BaSrMn2O6 (Fm-3m)

This crystal was built from SrTiO3 (I4/mcm) by replacing 50% of the Sr by Ba in an ordered pattern, then replacing Ti by Mn.

The geometry is from PBEsol (our DFT code, 420 eV cutoff) under symmetry constraints. Values from the machine-learned potential MACE-MPA-0 follow a separate relaxation.

Computing times, on virtual CPUs of a shared Intel Xeon (Granite Rapids) server
Method | k-points | One run
PBEsol (our DFT code) | 7×7×7 | 19 s on 1 CPU
r2SCAN (VASP) | 7×7×7 | not given
MACE-MPA-0 | n/a | under 1 s on 1 CPU
One run is the wall time to compute the 10-atom cell from scratch, at fixed geometry with those k-points, plus any analysis of its bands, orbitals and charges, which differs between methods.

PBEsol: This metal's phonons change too much with the k-mesh or smearing to give. PBEsol often misses the gap of magnetic compounds like this one. The formation energy's elemental references include antiferromagnetic fcc Mn. Bulk BaSrMn2O6 was computed with parallel spins. At its relaxed geometry under PBEsol, the lower of two antiparallel starts ends about 165 meV per magnetic atom lower, so the moment, gap and stability given are not the ground state's.

The crystal is cubic (Fm-3m). Its primitive cell in extended XYZ format, in Å:
10
Lattice="0 2.7113 4.6962 4.4276 -2.7113 1.5654 0 2.7113 -4.6962" pbc="T T T"
O 1.107 1.356 3.913
O 1.107 1.356 -0.783
O 3.321 1.356 2.348
O 3.321 -1.356 2.348
O 3.321 0 4.696
O 1.107 0 1.565
Mn 0 0 0
Mn 2.214 0 3.131
Ba 1.107 2.711 1.565
Sr 3.321 0 0

Property | PBEsol | MACE-MPA-0
Formation energy (eV/atom) | −2.282 | n/a
Spin moment per atom (μB) | 0.60 | n/a
Volume per atom (Å³) | 11.28 | 12.39
Bulk modulus (GPa) | 181 | 103
Shear modulus (GPa) | 116 | 80

It has no band gap in PBEsol, and the states at the Fermi level are mainly Mn d and O p.

A sample of this composition has been made, with a cell that fits P63/mmc (Bujakiewicz-Koronska et al., 2016).

At 0 K, PBEsol finds it unstable in this magnetic order.